Relaxed structures: TiMoSi2

Films of TiMoSi2 were cut with (010), (100) or (110) faces. Each has the bulk's composition, and bare surfaces. Indices refer to the conventional cell of the ordered crystal (P21/m). The in-plane lattice was held at the bulk's, and all atoms relaxed.

The (010) surface of TiMoSi2 (P21/m), 9.9 Å film, relaxed in PBEsol (GPAW):
20
Lattice="5.9064 -0.0001 0 -0.1145 4.8353 0 0 0 20.9589" pbc="T T F"
Si 0.407 1.812 6.431
Si 3.06 0.706 6.488
Ti 3.864 3.049 6.743
Mo 0.865 4.248 6.957
Mo 4.88 0.63 8.387
Ti 1.911 1.77 8.634
Si 5.556 3 8.585
Si 2.621 4.19 8.579
Si 3.377 0.703 10.479
Si 0.096 1.549 10.479
Ti 3.895 3.088 10.479
Mo 0.941 4.116 10.479
Ti 1.911 1.77 12.325
Si 5.556 3 12.374
Si 2.621 4.19 12.38
Mo 4.88 0.63 12.572
Mo 0.865 4.248 14.002
Ti 3.864 3.049 14.216
Si 3.06 0.706 14.471
Si 0.407 1.812 14.527

The (100) surface of TiMoSi2 (P21/m), 9.7 Å film, relaxed in PBEsol (GPAW):
16
Lattice="3.9834 0 0 0 5.9064 0 0 0 21.2828" pbc="T T F"
Si 2.988 0.148 6.626
Ti 0.996 1.811 6.633
Si 2.988 3.445 7.172
Mo 0.996 4.962 7.636
Si 0.996 2.774 8.924
Mo 2.988 1.22 8.964
Ti 2.988 4.14 9.883
Si 0.996 5.874 9.917
Si 2.988 0.376 11.366
Ti 0.996 2.11 11.4
Mo 0.996 5.03 12.319
Si 2.988 3.475 12.359
Mo 2.988 1.287 13.647
Si 0.996 2.805 14.11
Ti 2.988 4.439 14.649
Si 0.996 0.195 14.657

The (110) surface of TiMoSi2 (P21/m), 9.2 Å film, relaxed in PBEsol (GPAW):
24
Lattice="5.9064 -0.0001 0 -0.1145 6.2648 0 0 0 21.5746" pbc="T T F"
Ti 3.897 5.87 6.924
Mo 4.819 2.739 7.129
Si 2.582 1.574 7.326
Si 0.425 4.672 7.298
Si 0.003 0.672 7.915
Si 2.907 3.88 7.943
Mo 0.985 2.665 8.95
Ti 1.916 5.932 9.013
Ti 4.002 1.935 9.546
Mo 4.834 4.911 9.46
Si 0.234 0.701 10.471
Si 2.575 3.926 10.479
Si 5.787 3.172 11.103
Si 3.331 6.212 11.096
Ti 2.019 1.938 12.029
Mo 1.072 5.226 12.114
Mo 5.036 1.208 12.625
Ti 3.99 4.205 12.561
Si 2.999 6.257 13.632
Si 0.111 3.201 13.659
Si 3.438 2.299 14.248
Si 5.481 5.466 14.276
Mo 1.201 1.134 14.445
Ti 2.009 4.268 14.651
